Crystal record: CaAl2Si2 (P63/mmc)

The starting structure is a calculated one from the Alexandria database (agm005823087).

How was it computed?
We optimised the atoms and lattice with plane-wave PBEsol in our DFT code, keeping the symmetry. For comparison we relaxed it with the machine-learned potential PET-OMAD-S.

Computing times, on virtual CPUs of a shared AMD EPYC server
Method | k-points | One run
PBEsol (our DFT code) | 9×9×2 | 21 s on 1 CPU
MS0 (VASP) | 9×9×2 | not given
r2SCAN (VASP) | 9×9×2 | not given
HSE06 (our DFT code) | 9×9×2 | 36 s on 4 CPUs
HISS (our DFT code) | 9×9×2 | 35 s on 4 CPUs
PET-OMAD-S | n/a | under 1 s on 1 CPU
One run is the wall time to compute the 10-atom cell from scratch, at fixed geometry with those k-points, plus any analysis of its bands, orbitals and charges, which differs between methods.

The resistivity is only the part that phonons cause in a perfect, ordered crystal, by the Boltzmann equation with harmonic phonons and no thermal expansion. In tests, half of 74 compounds measured 1.1 to 2 times r2SCAN's value, or 1.2 to 2.1 times PBEsol's, in part from their defects. A quarter measured more, carbides often several times as much, and a few about a third less than was computed. The mean over directions is the inverse of the mean conductivity, and is near a polycrystal's value.

Where are the atoms?
The crystal is hexagonal (P63/mmc). Its primitive cell in fractional coordinates:
a, b, c = 4.146, 4.146, 13.853 Å; α, β, γ = 90°, 90°, 120°
Al 0.3333 0.6667 0.0674
Al 0.6667 0.3333 0.9326
Al 0.6667 0.3333 0.5674
Al 0.3333 0.6667 0.4326
Si 0.3333 0.6667 0.6188
Si 0.6667 0.3333 0.3812
Si 0.6667 0.3333 0.1188
Si 0.3333 0.6667 0.8812
Ca 0 0 0.25
Ca 0 0 0.75

What is known of its stability?
At 0 K, PBEsol finds no imaginary vibration in a supercell of 320 atoms.

What does the calculation predict?
Method | Formation energy (eV/atom) | Volume per atom (Å³) | Resistivity from phonons at 300 K (mean over directions), in μΩ cm | Bulk modulus (GPa)
PBEsol | −0.281 | 20.62 | 24.2 | 64
PET-OMAD-S | −0.278 | 20.63 | n/a | 60

It has no band gap in PBEsol. It has none in HSE06 or HISS either.

What has been measured?
A sample of this composition has been made, with a cell that fits P-3m1 (Su et al., 2020).